Relaxed structures: Rb2PtCl4

A uniaxial stress strained Rb2PtCl4 along [110]. Positive strain is tensile. The atoms and the rest of the lattice relaxed, so that the only stress is the imposed one.

Rb2PtCl4 (P4/mmm), relaxed in PBEsol (ABINIT) (doubtful):
{"group": "P4/mmm", "cell": {"a": 7.153, "c": 4.397}, "sites": [["Cl", "4j", 0.2279, 0.2279, 0], ["Pt", "1a", 0, 0, 0], ["Rb", "2e", 0, 0.5, 0.5]]}

Rb2PtCl4 (P4/mmm), relaxed in PBE (SIESTA):
{"group": "P4/mmm", "cell": {"a": 7.123, "c": 4.457}, "sites": [["Cl", "4j", 0.2321, 0.2321, 0], ["Pt", "1a", 0, 0, 0], ["Rb", "2e", 0, 0.5, 0.5]]}

Rb2PtCl4 (P4/mmm), +1% uniaxial strain along [110], relaxed in PBEsol (ABINIT):
{"group": "Cmmm", "cell": {"a": 10.055, "b": 10.219, "c": 4.387}, "sites": [["Cl", "4g", 0.2294, 0, 0], ["Cl", "4i", 0, 0.2257, 0], ["Pt", "2a", 0, 0, 0], ["Rb", "4f", 0.25, 0.25, 0.5]]}

Rb2PtCl4 (P4/mmm), +1% uniaxial strain along [110], relaxed in PBE (SIESTA):
{"group": "Cmmm", "cell": {"a": 10.052, "b": 10.175, "c": 4.442}, "sites": [["Cl", "4g", 0.2326, 0, 0], ["Cl", "4i", 0, 0.2298, 0], ["Pt", "2a", 0, 0, 0], ["Rb", "4f", 0.25, 0.25, 0.5]]}

Rb2PtCl4 (P4/mmm), +3% uniaxial strain along [110], relaxed in PBEsol (ABINIT) (doubtful):
{"group": "Cmmm", "cell": {"a": 9.991, "b": 10.421, "c": 4.361}, "sites": [["Cl", "4g", 0.2308, 0, 0], ["Cl", "4i", 0, 0.2213, 0], ["Pt", "2a", 0, 0, 0], ["Rb", "4f", 0.25, 0.25, 0.5]]}

Rb2PtCl4 (P4/mmm), +3% uniaxial strain along [110], relaxed in PBE (SIESTA):
{"group": "Cmmm", "cell": {"a": 9.992, "b": 10.376, "c": 4.423}, "sites": [["Cl", "4g", 0.2341, 0, 0], ["Cl", "4i", 0, 0.2254, 0], ["Pt", "2a", 0, 0, 0], ["Rb", "4f", 0.25, 0.25, 0.5]]}

Rb2PtCl4 (P4/mmm), +3% uniaxial strain along [110], other dimensions held, relaxed in PBEsol (ABINIT) (doubtful):
{"group": "Cmmm", "cell": {"a": 10.118, "b": 10.421, "c": 4.397}, "sites": [["Cl", "4g", 0.228, 0, 0], ["Cl", "4i", 0, 0.2212, 0], ["Pt", "2a", 0, 0, 0], ["Rb", "4f", 0.25, 0.25, 0.5]]}

Rb2PtCl4 (P4/mmm), +3% uniaxial strain along [110], other dimensions held, relaxed in PBE (SIESTA):
{"group": "Cmmm", "cell": {"a": 10.074, "b": 10.376, "c": 4.453}, "sites": [["Cl", "4g", 0.2323, 0, 0], ["Cl", "4i", 0, 0.2255, 0], ["Pt", "2a", 0, 0, 0], ["Rb", "4f", 0.25, 0.25, 0.5]]}
